Relaxed structures: NbWMo2Si8

One point defect at a time was put into NbWMo2Si8: Si vacancy (next to 4 Mo, 1 Nb and 5 Si); Mo vacancy. The perfect cell has 24 atoms. Its lattice was held, and the atoms relaxed.

NbWMo2Si8 (I4/mmm), relaxed in r2SCAN (VASP):
{"group": "I4/mmm", "cell": {"a": 4.554, "c": 15.824}, "sites": [["Mo", "4d", 0, 0.5, 0.25], ["Nb", "2a", 0, 0, 0], ["Si", "4e", 0, 0, 0.1679], ["Si", "4e", 0, 0, 0.3318], ["Si", "8g", 0, 0.5, 0.0838], ["W", "2b", 0, 0, 0.5]]}

NbWMo2Si8 (I4/mmm), relaxed in PBEsol (Quantum ESPRESSO):
{"group": "I4/mmm", "cell": {"a": 4.533, "c": 15.823}, "sites": [["Mo", "4d", 0, 0.5, 0.25], ["Nb", "2a", 0, 0, 0], ["Si", "4e", 0, 0, 0.1678], ["Si", "4e", 0, 0, 0.3317], ["Si", "8g", 0, 0.5, 0.084], ["W", "2b", 0, 0, 0.5]]}

NbWMo2Si8 (I4/mmm), relaxed in mBEEF (VASP):
{"group": "I4/mmm", "cell": {"a": 4.518, "c": 15.781}, "sites": [["Mo", "4d", 0, 0.5, 0.25], ["Nb", "2a", 0, 0, 0], ["Si", "4e", 0, 0, 0.1678], ["Si", "4e", 0, 0, 0.3318], ["Si", "8g", 0, 0.5, 0.0838], ["W", "2b", 0, 0, 0.5]]}

A neutral Si vacancy (next to 4 Mo, 1 Nb and 5 Si) in NbWMo2Si8 (I4/mmm), 24-atom cell, relaxed in r2SCAN (VASP):
23
Lattice="-4.5539 4.5539 0 -4.5539 -4.5539 0 2.2769 2.2769 7.9119" pbc="T T T"
Nb 0 0 0.043
Si -4.551 -2.242 1.351
Si -6.796 0.002 1.351
Si -2.312 -0.002 1.351
Si -4.556 2.242 1.351
Si -2.277 -2.277 2.667
Si -4.554 0 2.651
Si -2.277 2.277 2.671
Mo -4.55 -2.229 3.968
Mo -6.783 0.004 3.968
Mo -2.325 -0.004 3.968
Mo -4.558 2.229 3.968
Si 0 0 5.131
Si -2.277 2.277 5.24
Si -2.277 -2.277 5.268
Si -4.554 0 5.255
Si -2.266 0 6.573
Si -4.554 2.288 6.573
Si 0 2.266 6.573
Si -2.288 4.554 6.573
W -4.554 0 7.905
W 0 0 7.892
Nb -2.277 2.277 7.909

A neutral Si vacancy (next to 4 Mo, 1 Nb and 5 Si) in NbWMo2Si8 (I4/mmm), 24-atom cell, relaxed in PBEsol (Quantum ESPRESSO):
23
Lattice="-4.5335 4.5335 0 -4.5335 -4.5335 0 2.2667 2.2667 7.9114" pbc="T T T"
Nb -4.533 0 0.003
Nb 0 0 0.026
Si -4.531 -2.255 1.359
Si -6.788 0.002 1.359
Si -2.279 -0.002 1.359
Si -4.535 2.255 1.359
Si -4.533 0 2.647
Si -2.267 -2.267 2.669
Si -2.267 2.267 2.672
Mo -4.531 -2.221 3.967
Mo -6.755 0.003 3.967
Mo -2.312 -0.003 3.967
Mo -4.536 2.221 3.967
Si 0 0 5.123
Si -2.267 2.267 5.241
Si -2.267 -2.267 5.264
Si -4.533 0 5.252
Si -2.254 0.004 6.57
Si -4.529 2.279 6.57
Si -0.004 2.254 6.57
Si -2.279 4.529 6.57
W -4.533 0 7.904
W 0 0 7.892

A neutral Si vacancy (next to 4 Mo, 1 Nb and 5 Si) in NbWMo2Si8 (I4/mmm), 24-atom cell, relaxed in mBEEF (VASP):
23
Lattice="-4.518 4.518 0 -4.518 -4.518 0 2.259 2.259 7.8903" pbc="T T T"
Nb -4.518 0 0.002
Nb 0 0 0.038
Si -4.516 -2.233 1.348
Si -6.751 0.002 1.348
Si -2.285 -0.002 1.348
Si -4.52 2.233 1.348
Si -4.518 0 2.64
Si -2.259 -2.259 2.659
Si -2.259 2.259 2.662
Mo -4.514 -2.212 3.957
Mo -6.73 0.004 3.957
Mo -2.306 -0.004 3.957
Mo -4.521 2.212 3.957
Si 0 0 5.111
Si -4.518 0 5.24
Si -2.259 2.259 5.231
Si -2.259 -2.259 5.257
Si -2.247 0.003 6.557
Si -0.003 2.247 6.557
Si -4.515 2.271 6.557
Si -2.271 4.515 6.557
W -4.518 0 7.88
W 0 0 7.866

A neutral Mo vacancy in NbWMo2Si8 (I4/mmm), 24-atom cell, relaxed in r2SCAN (VASP):
{"group": "C222", "cell": {"a": 6.44, "b": 15.824, "c": 6.44}, "sites": [["Mo", "2a", 0, 0, 0], ["Mo", "2b", 0, 0.5, 0], ["Mo", "2c", 0, 0.5, 0.5], ["Nb", "4k", 0.25, 0.25, 0.7482], ["Si", "4g", 0, 0.1661, 0], ["Si", "4g", 0, 0.3359, 0], ["Si", "4h", 0, 0.1668, 0.5], ["Si", "4h", 0, 0.3343, 0.5], ["Si", "8l", 0.244, 0.0805, 0.7449], ["Si", "8l", 0.2468, 0.0801, 0.2526], ["W", "4k", 0.25, 0.25, 0.2517]]}

A neutral Mo vacancy in NbWMo2Si8 (I4/mmm), 24-atom cell, relaxed in PBEsol (Quantum ESPRESSO):
{"group": "C222", "cell": {"a": 6.411, "b": 15.823, "c": 6.411}, "sites": [["Mo", "2a", 0, 0, 0], ["Mo", "2b", 0, 0.5, 0], ["Mo", "2c", 0, 0.5, 0.5], ["Nb", "4k", 0.25, 0.25, 0.7483], ["Si", "4g", 0, 0.166, 0], ["Si", "4g", 0, 0.3362, 0], ["Si", "4h", 0, 0.1668, 0.5], ["Si", "4h", 0, 0.3344, 0.5], ["Si", "8l", 0.2436, 0.0805, 0.7445], ["Si", "8l", 0.2458, 0.0799, 0.2536], ["W", "4k", 0.25, 0.25, 0.2516]]}

A neutral Mo vacancy in NbWMo2Si8 (I4/mmm), 24-atom cell, relaxed in mBEEF (VASP):
{"group": "C222", "cell": {"a": 6.389, "b": 15.781, "c": 6.389}, "sites": [["Mo", "2a", 0, 0, 0], ["Mo", "2b", 0, 0.5, 0], ["Mo", "2c", 0, 0.5, 0.5], ["Nb", "4k", 0.25, 0.25, 0.7479], ["Si", "4g", 0, 0.1666, 0], ["Si", "4g", 0, 0.3363, 0], ["Si", "4h", 0, 0.166, 0.5], ["Si", "4h", 0, 0.3339, 0.5], ["Si", "8l", 0.2402, 0.0804, 0.7411], ["Si", "8l", 0.2478, 0.0802, 0.2517], ["W", "4k", 0.25, 0.25, 0.2519]]}
